Computed properties of La4SiSeS2 (P2/m)

This crystal was built from Y4SiSeS2 (P2/m) by replacing Y by La.

Our DFT code relaxed the cell in r2SCAN, with our DFT code's soft PAW datasets, plane waves to 500 eV, Gaussian smearing of 0.1 eV. A copy was also relaxed with PBEsol (our DFT code).

Computing times, on virtual CPUs of a shared AMD EPYC server
Method | k-points | One run
r2SCAN (our DFT code) | 6×10×6 | 3.1 min on 1 CPU
PBEsol (our DFT code) | 6×10×6 | 97 s on 1 CPU
MS-PBEl (VASP) | 6×10×6 | not given
rSCAN (VASP) | 6×10×6 | not given
HSE06 (our DFT code) | 5×8×5 | 2.6 min on 6 CPUs
One run is the wall time to compute the 8-atom cell from scratch, at fixed geometry with those k-points, plus any analysis of its bands, orbitals and charges, which differs between methods.

The formation energy's elemental references include the S8 molecule. The resistivity is only the part that phonons cause in a perfect, ordered crystal, by the Boltzmann equation with harmonic phonons and no thermal expansion. In tests, half of 74 compounds measured 1.1 to 2 times r2SCAN's value, or 1.2 to 2.1 times PBEsol's, in part from their defects. A quarter measured more, carbides often several times as much, and a few about a third less than was computed. The mean over directions is the inverse of the mean conductivity, and is near a polycrystal's value.

data_La4SiSeS2
_symmetry_space_group_name_H-M 'P2/m'
_symmetry_Int_Tables_number 10
_cell_length_a 7.365
_cell_length_b 4.286
_cell_length_c 7.441
_cell_angle_alpha 90
_cell_angle_beta 109.52
_cell_angle_gamma 90
loop_
_atom_site_label
_atom_site_fract_x
_atom_site_fract_y
_atom_site_fract_z
Si1 0 0 0
S1 0.5 0.5 0
S2 0.5 0 0.5
Se1 0 0.5 0.5
La1 0.7447 0 0.2403
La2 0.2516 0.5 0.245

Method | Formation energy (eV/atom) | Volume per atom (Å³) | Resistivity from phonons at 300 K (mean over directions), in μΩ cm | Bulk modulus (GPa)
r2SCAN | −2.028 | 27.67 | 25.9 | n/a
PBEsol | −1.808 | 26.42 | 26.9 | 76

It has no band gap in r2SCAN, and the states at the Fermi level are mainly La d. It has none in HSE06 either.

At 0 K, r2SCAN finds no imaginary vibration in a supercell of 96 atoms.